Crystal record: Zn2Mn3O5 (I4/mmm)

Zn2Mn3O5 was modelled from Cd2Mn3O5 (I4/mmm; itself made from MnO by substitution) by replacing Cd by Zn.

Structure relaxed by PBEsol in the program VASP. Relaxed separately: the machine-learned potential MACE-MPA-0.

Computing times, on virtual CPUs of a shared server
Method | k-points | One run
PBEsol (VASP) | 10×10×10 | 3.7 min on 8 CPUs
MACE-MPA-0 | n/a | under 1 s on 1 CPU
One run is the wall time to compute the 10-atom cell from scratch, at fixed geometry with those k-points, plus any analysis of its bands, orbitals and charges, which differs between methods.

The density of states is a broadened average over interpolated bands, and can be 20% or more from the value at the Fermi level itself. PBEsol often misses the gap of magnetic compounds like this one. The formation energy's elemental references include antiferromagnetic fcc Mn. The spins were started parallel, and another order may lie lower.

The crystal is tetragonal (I4/mmm). Its primitive cell in fractional coordinates:
a, b, c = 3.019, 3.019, 11.435 Å; α, β, γ = 97.59°, 82.41°, 90°
O 0.5986 0.4014 0.8028
O 0 0 0
O 0.4014 0.5986 0.1972
O 0.8021 0.1979 0.3957
O 0.1979 0.8021 0.6043
Mn 0.6989 0.3011 0.6022
Mn 0.5 0.5 0
Mn 0.3011 0.6989 0.3978
Zn 0.0996 0.9004 0.8008
Zn 0.9004 0.0996 0.1992

Property | PBEsol | MACE-MPA-0
Formation energy (eV/atom) | −1.268 | n/a
Spin moment per atom (μB) | 1.40 | n/a
Volume per atom (Å³) | 10.24 | 11.14
Bulk modulus (GPa) | n/a | 165
Density of states at E_F (states/eV per atom) | 0.29 | n/a

It has no band gap in PBEsol, and the states at the Fermi level are mainly Mn d and O p.

A sample of this composition has been made, with a cell that fits Fm-3m (Baranov et al., 2011).

At 0 K, MACE-MPA-0 finds it unstable, with imaginary vibration in a supercell of 40 atoms (down to 28i cm⁻¹).